Relaxed structures from a DFT study of interstitial Mo in Pb2ZrTiO6 (R3m)

They can include metastable forms and reference structures, such as a clean host or a free molecule. Learned potentials proposed many of the starting structures, and made any amorphous part.

A periodic cell (MoO36Pb12Ti6Zr6, charge +4, atomic moments summing to 1.8 μB), relaxed in r2SCAN:
61
Lattice="5.7339 -6.621 -4.7477 -2.867 8.2762 -4.7477 5.7339 6.621 4.7477" pbc="T T T"
O 4.205 2.382 -7.561
Mo 1.352 4.086 -6.356
Ti 2.971 1.514 -6.261
O 7.088 5.636 -5.317
O 4.268 5.83 -5.254
O 5.625 -1.729 -5.17
O 4.229 0.734 -5.23
O 2.763 3.27 -5.239
O 1.331 5.718 -5.23
Pb 5.791 3.439 -4.877
Pb 3.079 -1.666 -4.849
Zr 5.756 0.088 -3.878
Zr 8.57 5.037 -3.879
Zr 2.917 4.974 -3.838
Pb 6.247 -2.97 -2.932
O 4.337 4.033 -2.859
O 7.048 4.063 -2.855
O 4.198 8.951 -2.9
O 4.193 -0.893 -2.816
O 7.157 -0.942 -2.806
O 5.592 1.725 -2.758
O 2.73 6.707 -2.813
O 8.458 6.751 -2.828
O 7.137 9.145 -2.799
O 1.36 4.127 -2.673
O 1.528 9.168 -2.72
Pb 8.711 1.646 -2.559
Pb 3.057 1.779 -2.532
Pb 0.163 6.446 -2.511
Pb 5.796 6.727 -2.44
Ti 2.819 8.257 -1.554
Ti 8.69 -1.664 -1.525
Ti 2.773 -1.512 -1.516
Ti 0.042 3.296 -1.485
Ti 5.754 3.335 -1.54
O 8.556 -0.04 -0.582
O 9.923 2.479 -0.599
O 5.586 4.989 -0.57
O 2.838 0.007 -0.498
O 7.032 2.49 -0.486
O 4.168 2.587 -0.545
O 7.155 7.401 -0.545
O 1.405 7.471 -0.525
O 4.298 7.531 -0.476
O 2.997 9.919 -0.491
O 4.228 12.509 -0.521
O 1.259 2.427 -0.374
Pb 5.826 -0.158 -0.193
Pb 3.112 4.925 -0.216
Pb 0.105 0.137 -0.074
Pb 5.281 9.66 0.079
Zr 8.452 1.588 0.657
Zr 5.814 6.549 0.849
Zr 2.942 1.589 0.888
O 2.719 3.404 1.877
O 4.213 5.694 1.91
O 7.232 5.655 1.927
O 5.582 8.353 1.894
O 4.34 10.712 1.888
O 8.588 3.264 1.982
Pb 5.825 3.27 2.291

A periodic cell (MoO36Pb12Ti6Zr6, charge +2, atomic moments summing to 3.6 μB), relaxed in r2SCAN:
61
Lattice="5.7339 -6.621 -4.7477 -2.867 8.2762 -4.7477 5.7339 6.621 4.7477" pbc="T T T"
O 4.324 2.327 -7.596
Mo 1.449 4.125 -6.356
Ti 2.88 1.558 -6.27
O 4.266 0.699 -5.316
O 7.153 5.718 -5.31
O 5.644 -1.728 -5.177
O 2.948 3.235 -5.208
O 4.367 5.835 -5.228
O 1.395 5.864 -5.201
Pb 3.1 -1.637 -4.89
Pb 5.67 3.5 -4.873
Zr 5.773 0.105 -3.899
Zr 2.843 4.966 -3.852
Zr 8.563 5.009 -3.872
Pb 6.267 -2.956 -3.152
O 4.195 -0.83 -2.861
O 4.388 4.147 -2.86
O 1.568 9.044 -2.869
O 4.273 8.991 -2.855
O 7.21 -0.829 -2.797
O 5.573 1.786 -2.841
O 7.072 4.082 -2.832
O 2.923 6.701 -2.818
O 8.605 6.708 -2.833
O 7.258 9.071 -2.837
O 1.418 4.057 -2.691
Pb 8.748 1.561 -2.512
Pb 3.046 1.741 -2.548
Pb -0.08 6.695 -2.54
Pb 5.636 6.676 -2.496
Ti 0.041 3.322 -1.576
Ti 2.796 8.259 -1.568
Ti 8.658 -1.665 -1.503
Ti 2.834 -1.554 -1.531
Ti 5.785 3.33 -1.548
O 2.826 0.043 -0.569
O 8.604 -0.009 -0.564
O 9.95 2.493 -0.584
O 4.193 2.583 -0.603
O 1.396 7.469 -0.583
O 2.927 9.92 -0.551
O 7.053 2.434 -0.514
O 5.615 4.971 -0.545
O 7.182 7.424 -0.537
O 4.279 7.455 -0.512
O 4.28 12.464 -0.538
O 1.278 2.435 -0.391
Pb 5.861 -0.119 -0.155
Pb 3.139 4.992 -0.227
Pb 0.14 0.128 -0.102
Pb 5.253 9.653 0
Zr 8.538 1.632 0.73
Zr 2.968 1.635 0.838
Zr 5.82 6.564 0.861
O 2.846 3.408 1.89
O 8.595 3.36 1.947
O 7.219 5.673 1.936
O 4.222 5.752 1.895
O 4.369 10.75 1.93
O 5.627 8.326 1.95
Pb 5.845 3.348 2.301

A periodic cell (MoO36Pb12Ti6Zr6, atomic moments summing to 1.8 μB), relaxed in r2SCAN:
61
Lattice="5.7339 -6.621 -4.7477 -2.867 8.2762 -4.7477 5.7339 6.621 4.7477" pbc="T T T"
O 4.327 2.326 -7.584
Ti 2.819 1.622 -6.282
Mo 1.439 4.132 -6.336
O 4.295 0.672 -5.322
O 7.152 5.731 -5.294
O 3.009 3.177 -5.15
O 4.377 5.836 -5.221
O 1.378 5.954 -5.152
O 5.616 -1.753 -5.111
Pb 3.058 -1.533 -4.906
Pb 5.61 3.499 -4.843
Zr 5.777 0.101 -3.917
Zr 2.75 4.909 -3.921
Zr 8.553 4.996 -3.871
Pb 6.241 -2.997 -3.082
O 5.565 1.797 -2.86
O 4.437 4.231 -2.876
O 1.537 9.004 -2.87
O 4.228 9.005 -2.877
O 7.199 -0.847 -2.783
O 4.152 -0.739 -2.845
O 7.107 4.043 -2.801
O 2.981 6.684 -2.837
O 8.674 6.657 -2.809
O 7.283 8.987 -2.814
O 1.423 4.092 -2.614
Pb -0.173 6.718 -2.552
Pb 3.014 1.589 -2.54
Pb 5.505 6.545 -2.55
Pb 8.679 1.687 -2.4
Ti 0.032 3.325 -1.559
Ti 2.786 8.235 -1.584
Ti 2.867 -1.644 -1.548
Ti 8.645 -1.617 -1.481
Ti 5.769 3.31 -1.519
O 2.742 0.072 -0.577
O 9.932 2.48 -0.566
O 4.193 2.564 -0.606
O 1.421 7.42 -0.577
O 2.925 9.892 -0.562
O 8.591 -0.002 -0.523
O 7.066 2.422 -0.518
O 5.609 4.947 -0.519
O 4.285 7.439 -0.534
O 7.221 7.381 -0.472
O 4.26 12.428 -0.523
O 1.252 2.441 -0.341
Pb 3.088 4.984 -0.205
Pb 5.912 -0.102 -0.108
Pb 0.197 0.109 -0.148
Pb 5.255 9.657 -0.053
Zr 2.957 1.623 0.832
Zr 8.615 1.665 0.879
Zr 5.793 6.595 0.868
O 2.836 3.393 1.896
O 8.549 3.466 1.941
O 4.212 5.72 1.9
O 4.367 10.724 1.941
O 7.151 5.708 1.979
O 5.658 8.332 1.984
Pb 5.815 3.409 2.312

A periodic cell (MoO36Pb12Ti6Zr6, charge -2), relaxed in r2SCAN:
61
Lattice="5.7339 -6.621 -4.7477 -2.867 8.2762 -4.7477 5.7339 6.621 4.7477" pbc="T T T"
O 4.339 2.291 -7.588
Mo 1.472 4.149 -6.352
Ti 2.77 1.708 -6.296
O 4.273 0.705 -5.294
O 7.159 5.753 -5.25
O 4.376 5.882 -5.222
O 5.588 -1.731 -5.118
O 3.072 3.22 -5.132
O 1.419 5.982 -5.114
Pb 3.028 -1.483 -4.929
Pb 5.61 3.493 -4.849
Zr 5.768 0.092 -3.92
Zr 2.725 4.885 -3.892
Zr 8.582 4.997 -3.864
Pb 6.224 -2.982 -3.066
O 5.543 1.81 -2.893
O 4.482 4.27 -2.877
O 2.981 6.678 -2.872
O 1.513 8.942 -2.914
O 4.219 8.971 -2.869
O 7.276 8.999 -2.893
O 4.159 -0.733 -2.837
O 7.285 -0.701 -2.774
O 7.152 3.987 -2.802
O 8.637 6.624 -2.755
Pb 5.463 6.545 -2.567
Pb 3.01 1.54 -2.54
Pb 8.659 1.706 -2.454
O 1.465 4.075 -2.543
Pb -0.226 6.768 -2.543
Ti 0.003 3.327 -1.551
Ti 2.774 8.264 -1.598
Ti 2.891 -1.721 -1.55
Ti 8.659 -1.612 -1.466
Ti 5.761 3.317 -1.514
O 2.739 0.065 -0.591
O 4.197 2.543 -0.616
O 9.918 2.491 -0.581
O 4.204 7.296 -0.55
O 1.4 7.4 -0.596
O 2.854 9.881 -0.609
O 8.647 -0.006 -0.511
O 7.06 2.385 -0.546
O 5.665 4.915 -0.499
O 4.232 12.427 -0.52
O 7.203 7.387 -0.449
O 1.233 2.432 -0.275
Pb 0.192 0.164 -0.208
Pb 3.016 5.089 -0.17
Pb 5.861 -0.168 -0.122
Pb 5.342 9.642 -0.098
Zr 2.95 1.65 0.821
Zr 8.595 1.657 0.851
Zr 5.794 6.623 0.864
O 8.543 3.446 1.898
O 4.25 5.683 1.907
O 4.407 10.732 1.942
O 2.918 3.338 1.986
O 7.156 5.675 1.952
O 5.745 8.276 2.098
Pb 5.78 3.458 2.304

A periodic cell (MoO36Pb12Ti6Zr6, charge +6), relaxed in r2SCAN:
61
Lattice="5.7339 -6.621 -4.7477 -2.867 8.2762 -4.7477 5.7339 6.621 4.7477" pbc="T T T"
O 4.207 2.394 -7.584
Ti 3.056 1.659 -6.303
O 5.867 -1.543 -5.294
O 2.866 3.354 -5.327
O 7.273 6.062 -5.302
O 4.259 0.864 -5.163
O 1.414 5.886 -5.181
O 4.397 5.949 -5.187
O -1.325 5.912 -5.117
O 4.441 -3.877 -4.96
Pb 5.748 3.163 -4.841
Pb -0.019 3.728 -4.287
Zr 2.911 5.014 -3.974
Zr 8.577 5.015 -4.003
Zr 5.607 -0.098 -3.802
O 7.133 8.78 -2.997
O 4.393 8.86 -3.005
Pb 8.524 1.433 -2.9
O 7.039 4.157 -2.941
O 1.608 9.15 -2.889
O 4.228 -1.164 -2.81
O 7.259 -0.822 -2.837
O 5.712 1.725 -2.769
O 4.373 4.123 -2.837
O 1.416 4.178 -2.751
Pb 5.767 6.138 -2.807
O 2.813 6.727 -2.755
O 0.05 1.817 -2.709
O 8.525 6.574 -2.559
Pb 5.514 -3.326 -2.498
Pb 2.776 1.812 -2.504
Pb 0.032 6.588 -2.447
O 5.845 10.788 -2.311
Mo 5.773 8.941 -1.755
Ti 8.543 -1.64 -1.603
Ti 2.714 8.284 -1.573
Ti 2.82 -1.468 -1.451
Ti 5.636 3.275 -1.536
Ti 0.047 3.336 -1.34
O 8.744 0.154 -0.761
O 5.828 5.126 -0.65
O 4.492 7.88 -0.675
O 2.976 0.121 -0.573
Pb 8.482 5.048 -0.573
O 6.963 7.873 -0.649
O 2.852 10.045 -0.64
O 1.521 2.624 -0.458
O 4.302 2.61 -0.472
O 7.153 2.74 -0.517
O 1.496 7.573 -0.402
Pb 5.572 -0.111 -0.177
Pb 2.837 4.941 -0.208
Zr 8.562 1.754 0.391
Zr 5.8 6.645 0.817
Zr 2.824 1.7 0.91
O 4.199 5.937 1.738
O 3.027 3.447 1.971
O 7.235 5.754 1.964
O 4.361 10.852 2.055
Pb 5.6 3.293 2.179
Pb 5.605 6.529 4.334

A periodic cell (MoO36Pb12Ti6Zr6, charge -1, atomic moments summing to 0.9 μB), relaxed in r2SCAN:
61
Lattice="5.7339 -6.621 -4.7477 -2.867 8.2762 -4.7477 5.7339 6.621 4.7477" pbc="T T T"
O 4.334 2.312 -7.583
Ti 2.824 1.628 -6.294
Mo 1.44 4.14 -6.342
O 4.285 0.685 -5.305
O 7.173 5.755 -5.266
O 3.027 3.191 -5.178
O 4.383 5.862 -5.227
O 1.379 5.967 -5.167
O 5.596 -1.72 -5.14
Pb 3.08 -1.541 -4.924
Pb 5.611 3.493 -4.845
Zr 5.782 0.096 -3.903
Zr 2.719 4.894 -3.932
Zr 8.573 4.984 -3.867
Pb 6.241 -2.967 -3.091
O 5.549 1.817 -2.886
O 4.437 4.254 -2.883
O 2.953 6.681 -2.89
O 1.531 8.972 -2.911
O 4.228 8.982 -2.87
O 4.163 -0.742 -2.844
O 7.117 4.029 -2.803
O 8.667 6.628 -2.777
O 7.291 8.992 -2.815
O 7.267 -0.703 -2.742
O 1.442 4.07 -2.596
Pb 5.455 6.522 -2.58
Pb 3.009 1.585 -2.539
Pb -0.179 6.717 -2.534
Pb 8.694 1.646 -2.424
Ti 2.853 -1.651 -1.554
Ti 0.016 3.315 -1.557
Ti 2.772 8.241 -1.592
Ti 8.658 -1.607 -1.467
Ti 5.775 3.307 -1.513
O 2.725 0.085 -0.596
O 4.194 2.55 -0.616
O 4.207 7.319 -0.564
O 1.39 7.418 -0.597
O 2.864 9.887 -0.604
O 8.662 -0.001 -0.491
O 7.06 2.399 -0.522
O 9.921 2.511 -0.545
O 5.634 4.924 -0.503
O 7.201 7.423 -0.457
O 4.261 12.417 -0.52
O 1.247 2.452 -0.296
Pb 0.194 0.136 -0.19
Pb 3.071 5.025 -0.194
Pb 5.876 -0.114 -0.112
Pb 5.283 9.627 -0.063
Zr 2.948 1.645 0.837
Zr 8.614 1.661 0.888
Zr 5.796 6.613 0.853
O 8.551 3.473 1.937
O 4.23 5.721 1.904
O 4.392 10.728 1.949
O 2.92 3.367 1.959
O 7.145 5.702 1.965
O 5.711 8.276 2.101
Pb 5.771 3.419 2.311

A periodic cell (MoO36Pb12Ti6Zr6, charge +1, atomic moments summing to 2.7 μB), relaxed in r2SCAN:
61
Lattice="5.7339 -6.621 -4.7477 -2.867 8.2762 -4.7477 5.7339 6.621 4.7477" pbc="T T T"
O 4.327 2.336 -7.592
Ti 2.817 1.64 -6.294
Mo 1.45 4.124 -6.335
O 4.279 0.675 -5.325
O 7.146 5.721 -5.302
O 5.648 -1.74 -5.156
O 2.995 3.227 -5.158
O 4.367 5.827 -5.241
O 1.407 5.913 -5.148
Pb 3.063 -1.513 -4.936
Pb 5.629 3.514 -4.87
Zr 5.781 0.116 -3.933
Zr 2.803 4.941 -3.879
Zr 8.554 5.006 -3.88
Pb 6.255 -2.971 -3.142
O 4.178 -0.805 -2.861
O 5.554 1.788 -2.853
O 4.447 4.229 -2.864
O 1.568 9.037 -2.871
O 4.274 9.015 -2.863
O 7.198 -0.84 -2.801
O 7.111 4.043 -2.816
O 2.993 6.701 -2.813
O 8.666 6.678 -2.823
O 7.259 9.026 -2.835
O 1.426 4.06 -2.669
Pb -0.182 6.722 -2.565
Pb 3.028 1.624 -2.544
Pb 8.703 1.631 -2.461
Pb 5.55 6.618 -2.533
Ti 2.889 -1.648 -1.56
Ti 0.04 3.328 -1.571
Ti 2.793 8.246 -1.584
Ti 8.653 -1.642 -1.507
Ti 5.782 3.32 -1.546
O 8.581 -0.006 -0.559
O 2.781 0.06 -0.582
O 9.944 2.496 -0.586
O 4.189 2.586 -0.612
O 1.422 7.469 -0.569
O 2.946 9.917 -0.563
O 7.055 2.404 -0.532
O 5.63 4.952 -0.524
O 7.217 7.409 -0.498
O 4.297 7.455 -0.52
O 4.272 12.467 -0.532
O 1.268 2.443 -0.378
Pb 0.224 0.073 -0.172
Pb 3.133 4.971 -0.235
Pb 5.913 -0.093 -0.148
Pb 5.248 9.639 -0.006
Zr 2.973 1.622 0.82
Zr 8.599 1.657 0.782
Zr 5.808 6.569 0.864
O 2.837 3.402 1.877
O 4.22 5.731 1.899
O 4.376 10.738 1.921
O 8.554 3.393 1.96
O 7.197 5.707 1.955
O 5.633 8.327 1.961
Pb 5.843 3.358 2.299

A periodic cell (MoO36Pb12Ti6Zr6, charge +3, atomic moments summing to 2.7 μB), relaxed in r2SCAN:
61
Lattice="5.7339 -6.621 -4.7477 -2.867 8.2762 -4.7477 5.7339 6.621 4.7477" pbc="T T T"
O 4.211 2.372 -7.558
Mo 1.41 4.099 -6.372
Ti 2.976 1.519 -6.267
O 7.134 5.683 -5.311
O 5.642 -1.718 -5.186
O 4.226 0.714 -5.244
O 2.811 3.264 -5.237
O 1.368 5.737 -5.24
O 4.346 5.839 -5.184
Pb 3.12 -1.702 -4.879
Pb 5.804 3.42 -4.866
Zr 5.758 0.081 -3.853
Zr 8.573 5.023 -3.862
Zr 2.915 4.986 -3.84
Pb 6.233 -2.969 -3.134
O 4.211 8.924 -2.863
O 4.202 -0.901 -2.832
O 7.221 -0.843 -2.768
O 5.574 1.765 -2.82
O 4.303 4.044 -2.808
O 7.014 4.101 -2.848
O 2.696 6.689 -2.813
O 8.439 6.747 -2.83
O 1.527 9.084 -2.819
O 7.154 9.136 -2.813
O 1.345 4.09 -2.722
Pb 8.744 1.524 -2.543
Pb 3.039 1.81 -2.528
Pb 0.151 6.502 -2.508
Pb 5.796 6.734 -2.46
Ti 0.028 3.292 -1.564
Ti 8.618 -1.687 -1.476
Ti 2.786 -1.531 -1.512
Ti 5.749 3.34 -1.539
Ti 2.805 8.266 -1.534
O 8.694 -0.03 -0.552
O 4.194 2.529 -0.554
O 9.933 2.499 -0.556
O 2.884 -0.021 -0.491
O 7.021 2.422 -0.521
O 5.611 4.956 -0.533
O 4.232 7.442 -0.482
O 7.129 7.435 -0.549
O 1.364 7.47 -0.545
O 2.867 9.898 -0.498
O 4.253 12.445 -0.521
O 1.275 2.419 -0.406
Pb 3.136 5.007 -0.177
Pb 5.692 -0.059 -0.115
Pb 0.026 0.147 -0.095
Pb 5.244 9.66 0.039
Zr 8.436 1.6 0.683
Zr 2.91 1.616 0.881
Zr 5.838 6.563 0.852
O 2.814 3.393 1.918
O 4.243 5.705 1.89
O 8.606 3.272 1.969
O 7.224 5.645 1.952
O 5.594 8.315 1.964
O 4.32 10.749 1.964
Pb 5.743 3.388 2.305

A periodic cell (MoO36Pb12Ti6Zr6, charge +5, atomic moments summing to 0.9 μB), relaxed in r2SCAN:
61
Lattice="5.7339 -6.621 -4.7477 -2.867 8.2762 -4.7477 5.7339 6.621 4.7477" pbc="T T T"
O 4.228 2.389 -7.577
Ti 3.028 1.657 -6.314
O 5.868 -1.55 -5.286
O 2.878 3.364 -5.322
O 7.278 6.051 -5.303
O 4.26 0.852 -5.174
O 1.421 5.886 -5.182
O 4.402 5.951 -5.189
O -1.329 5.902 -5.124
O 4.418 -3.882 -5.004
Pb 5.749 3.151 -4.834
Pb -0.001 3.744 -4.284
Zr 2.929 5.014 -3.97
Zr 8.579 5.009 -3.988
Zr 5.615 -0.093 -3.8
O 7.2 8.836 -2.972
O 4.319 8.91 -2.977
Pb 8.529 1.42 -2.873
O 7.043 4.152 -2.933
O 1.586 9.141 -2.888
O 4.23 -1.158 -2.819
O 7.274 -0.812 -2.837
O 5.713 1.729 -2.776
O 4.378 4.129 -2.826
Pb 5.778 6.171 -2.794
O 2.789 6.73 -2.769
O 0.058 1.815 -2.705
O 1.441 4.177 -2.739
O 8.541 6.573 -2.582
Pb 5.442 -3.352 -2.525
Pb 2.771 1.81 -2.497
Pb 0.035 6.6 -2.445
O 5.851 10.897 -2.357
Mo 5.761 8.991 -1.734
Ti 8.546 -1.65 -1.605
Ti 2.741 8.282 -1.573
Ti 2.811 -1.496 -1.472
Ti 5.644 3.279 -1.533
Ti 0.041 3.334 -1.346
O 8.763 0.126 -0.747
O 4.46 7.841 -0.674
O 6.998 7.839 -0.657
O 2.965 0.103 -0.583
Pb 8.476 5.029 -0.57
O 5.835 5.12 -0.645
O 2.834 10.049 -0.641
O 1.514 2.612 -0.462
O 4.307 2.604 -0.477
O 7.162 2.734 -0.52
O 1.491 7.567 -0.41
Pb 5.565 -0.121 -0.158
Pb 2.835 4.937 -0.192
Zr 8.551 1.733 0.438
Zr 5.803 6.677 0.809
Zr 2.822 1.694 0.907
O 4.202 5.938 1.725
O 7.248 5.742 1.931
O 3.027 3.447 1.96
O 4.362 10.841 2.058
Pb 5.598 3.283 2.172
Pb 5.59 6.534 4.365

A periodic cell (MoO36Pb12Ti6Zr6, charge +4, atomic moments summing to 1.8 μB), relaxed in r2SCAN:
61
Lattice="5.7339 -6.621 -4.7477 -2.867 8.2762 -4.7477 5.7339 6.621 4.7477" pbc="T T T"
O 3.047 0.138 -7.638
O 4.304 2.508 -7.397
Ti 2.809 1.678 -6.309
O 5.927 -1.59 -5.315
O 4.385 0.839 -5.287
O 1.464 5.736 -5.33
O 4.413 5.753 -5.262
O 7.263 5.917 -5.251
O 2.947 3.235 -5.183
Pb 5.488 3.17 -5.162
Zr 2.89 5.016 -4.021
Zr 5.686 -0.027 -3.89
Zr 8.541 4.974 -3.871
O 4.296 -1.062 -2.878
O 4.253 9.027 -2.897
O 5.802 1.724 -2.837
O 0.105 1.851 -2.808
O 4.418 4.045 -2.838
O -1.232 4.229 -2.848
O 1.538 9.04 -2.798
O 7.273 9.058 -2.815
O 7.29 -0.765 -2.73
Pb 8.444 1.417 -2.679
O 1.568 4.126 -2.7
O 7.195 4.141 -2.682
O 2.975 6.611 -2.679
Pb 5.567 -3.275 -2.616
Pb 2.771 1.943 -2.557
Pb -0.273 6.609 -2.617
Pb 5.566 6.761 -2.5
Pb 3.352 11.472 -2.312
Ti 5.841 3.285 -1.785
Ti 2.836 8.345 -1.571
Ti 8.56 -1.667 -1.484
Ti 2.918 -1.546 -1.544
Ti -0.067 3.296 -1.507
Pb 2.41 5.258 -0.825
O 8.791 -0.003 -0.574
O 7.137 2.362 -0.572
O 7.287 7.332 -0.557
O 4.446 7.582 -0.552
O 3.063 10.001 -0.568
O 2.985 -0.031 -0.484
O 1.438 2.488 -0.519
O 4.375 12.413 -0.542
O 4.354 2.524 -0.416
O 10.095 2.654 -0.407
O 5.748 4.928 -0.437
O 1.614 7.444 -0.411
Pb 5.701 0.257 -0.128
Pb 8.482 5.006 -0.126
Pb 5.667 10.066 -0.119
Zr 8.626 1.649 0.746
Mo 4.364 4.145 0.713
Zr 2.725 1.555 0.812
Zr 5.842 6.826 0.828
O 4.344 5.76 1.848
O 2.984 3.388 1.914
O 7.32 5.807 1.926
O 8.491 3.318 1.952
Pb 5.566 6.432 4.504

A periodic cell (MoO36Pb12Ti6Zr6, charge +3, atomic moments summing to 2.7 μB), relaxed in r2SCAN:
61
Lattice="5.7339 -6.621 -4.7477 -2.867 8.2762 -4.7477 5.7339 6.621 4.7477" pbc="T T T"
O 4.253 2.366 -7.631
Pb 3.35 4.912 -7.022
Ti 2.835 1.711 -6.322
O 4.458 0.963 -5.278
O 3.064 3.354 -5.317
O 7.233 5.783 -5.315
O 5.789 -1.693 -5.237
O 4.363 5.787 -5.247
O 1.49 5.852 -5.201
Pb 5.636 3.316 -4.849
Pb 2.779 8.136 -4.843
Mo 4.328 -2.527 -4.017
Zr 8.598 5.013 -3.998
Zr 5.775 0.103 -3.882
Zr 2.824 4.933 -3.831
O 4.262 -0.865 -2.798
O 7.285 -0.873 -2.815
O 5.87 1.806 -2.817
O 1.451 3.977 -2.775
O 4.485 4.137 -2.833
O 3.012 6.675 -2.83
O 1.495 8.944 -2.793
O 7.27 8.997 -2.786
O 7.301 4.101 -2.676
O 4.259 9.008 -2.734
Pb 5.44 6.616 -2.584
O 8.716 6.578 -2.641
Pb 2.685 1.553 -2.534
Pb 8.488 1.874 -2.531
Pb -0.118 6.786 -2.479
Ti 0.053 3.307 -1.66
Ti 2.897 -1.65 -1.455
Ti 8.681 -1.574 -1.513
Ti 5.68 3.246 -1.492
Ti 2.839 8.308 -1.483
Pb 8.122 5.249 -0.795
O 8.655 -0.063 -0.468
O 2.939 -0.026 -0.522
O 1.415 2.352 -0.544
O 7.164 2.433 -0.497
O 10.095 2.415 -0.477
O 4.343 2.53 -0.461
O 5.899 4.966 -0.533
O 1.554 7.339 -0.482
O 4.336 7.383 -0.534
O 4.422 12.299 -0.489
O 7.331 7.399 -0.412
O 2.957 9.834 -0.406
Pb 0.033 0.258 -0.153
Pb 5.559 9.987 -0.221
Pb 2.774 5.098 -0.094
Zr 2.936 1.66 0.836
Zr 8.507 1.551 0.863
Zr 5.705 6.643 0.867
O 4.261 5.582 1.861
O 4.437 10.638 1.893
O 2.728 3.296 2.015
O 8.642 3.327 1.991
O 5.807 8.311 1.952
O 7.16 5.697 2.051
Pb 5.824 3.573 2.152

A periodic cell (MoO36Pb12Ti6Zr6, charge +1, atomic moments summing to 2.7 μB), relaxed in r2SCAN:
61
Lattice="5.7339 -6.621 -4.7477 -2.867 8.2762 -4.7477 5.7339 6.621 4.7477" pbc="T T T"
O 4.15 2.403 -7.616
Ti 2.887 1.76 -6.289
Pb 3.389 -1.326 -5.527
O 5.725 -1.661 -5.315
O 2.722 3.331 -5.301
O 4.323 5.769 -5.28
O 7.147 5.798 -5.26
O 1.51 5.869 -5.275
O 4.236 0.875 -5.241
Pb 0.172 3.331 -4.915
Pb 5.791 3.296 -4.769
Zr 8.655 4.977 -3.977
Zr 5.813 0.014 -3.887
Zr 2.922 4.975 -3.896
O 7.045 4.091 -2.862
O 1.263 4.163 -2.907
O 7.199 8.914 -2.886
O 1.469 9.077 -2.851
O 7.227 -0.965 -2.83
O 4.298 -0.885 -2.83
O 5.68 1.724 -2.833
O 4.316 4.006 -2.84
O 2.745 6.705 -2.82
O 4.236 8.997 -2.785
O 8.491 6.61 -2.731
Pb 0.279 6.658 -2.586
Pb 5.649 -3.074 -2.497
Pb 3.097 1.597 -2.522
Pb 8.81 1.776 -2.539
Pb 5.953 6.72 -2.54
Pb 2.354 11.263 -2.402
Ti 0.083 3.273 -1.555
Ti 2.836 -1.671 -1.536
Ti 8.563 -1.605 -1.5
Ti 5.743 3.318 -1.547
Ti 2.955 8.216 -1.496
O 1.448 2.484 -0.582
O 1.413 7.447 -0.554
O 8.65 -0.051 -0.504
O 3.013 0.014 -0.53
O 7.164 2.435 -0.529
O 10.112 2.376 -0.526
O 4.32 2.482 -0.525
O 5.672 4.982 -0.5
O 4.225 7.422 -0.462
O 7.093 7.532 -0.547
O 2.786 9.879 -0.488
O 4.404 12.444 -0.396
Pb 5.575 -0.004 -0.126
Pb 2.987 4.959 -0.043
Zr 2.754 1.61 0.802
Zr 8.572 1.619 0.843
Mo 7.157 4.123 0.77
Zr 5.758 6.657 0.851
O 2.932 3.37 1.884
O 4.2 5.798 1.916
O 5.647 8.426 1.876
O 8.681 3.325 2.043
O 4.219 10.674 2.041
O 7.232 5.827 2.058
Pb 5.598 6.661 4.584

A periodic cell (MoO36Pb12Ti6Zr6, charge +4, atomic moments summing to 1.8 μB), relaxed in r2SCAN:
61
Lattice="5.7339 -6.621 -4.7477 -2.867 8.2762 -4.7477 5.7339 6.621 4.7477" pbc="T T T"
O 4.258 2.352 -7.629
Pb 3.35 4.927 -7.018
Ti 2.83 1.725 -6.316
O 4.464 0.969 -5.272
O 3.07 3.366 -5.315
O 7.244 5.784 -5.316
O 5.706 -1.734 -5.173
O 4.38 5.794 -5.241
O 1.519 5.884 -5.227
Pb 5.63 3.358 -4.859
Mo 4.317 -2.521 -4.005
Zr 8.593 5.004 -3.992
Zr 5.815 0.157 -3.888
Zr 2.82 4.955 -3.846
O 4.292 -0.898 -2.872
O 7.298 -0.876 -2.812
O 5.861 1.816 -2.802
O 4.484 4.155 -2.831
O 3.028 6.694 -2.835
O 1.5 8.945 -2.798
O 7.263 8.996 -2.778
O 1.466 4.016 -2.719
O 7.303 4.106 -2.666
Pb 5.442 6.585 -2.572
O 8.716 6.573 -2.635
O 4.279 9.048 -2.648
Pb 2.749 1.566 -2.518
Pb 8.511 1.893 -2.537
Pb -0.158 6.789 -2.481
Ti 0.09 3.293 -1.738
Ti 8.679 -1.574 -1.522
Ti 5.686 3.256 -1.48
Ti 2.814 8.299 -1.509
Ti 2.84 -1.652 -1.449
Pb 8.132 5.261 -0.794
O 2.989 -0.027 -0.549
O 8.714 -0.038 -0.496
O 1.422 2.345 -0.537
O 7.156 2.436 -0.484
O 4.336 2.532 -0.468
O 5.901 4.974 -0.526
O 1.554 7.293 -0.504
O 4.342 7.385 -0.509
O 4.439 12.272 -0.498
O 10.077 2.489 -0.389
O 7.335 7.407 -0.394
O 2.947 9.815 -0.391
Pb 5.496 9.922 -0.344
Pb 5.564 -0.165 -0.145
Pb 0.001 0.268 -0.144
Pb 2.798 5.1 -0.109
Zr 8.46 1.498 0.844
Zr 2.909 1.67 0.836
Zr 5.716 6.638 0.869
O 8.707 3.315 1.946
O 4.28 5.554 1.854
O 4.437 10.626 1.904
O 2.747 3.285 2.036
O 5.768 8.285 2.021
Pb 5.744 3.543 2.139
O 7.191 5.683 2.055
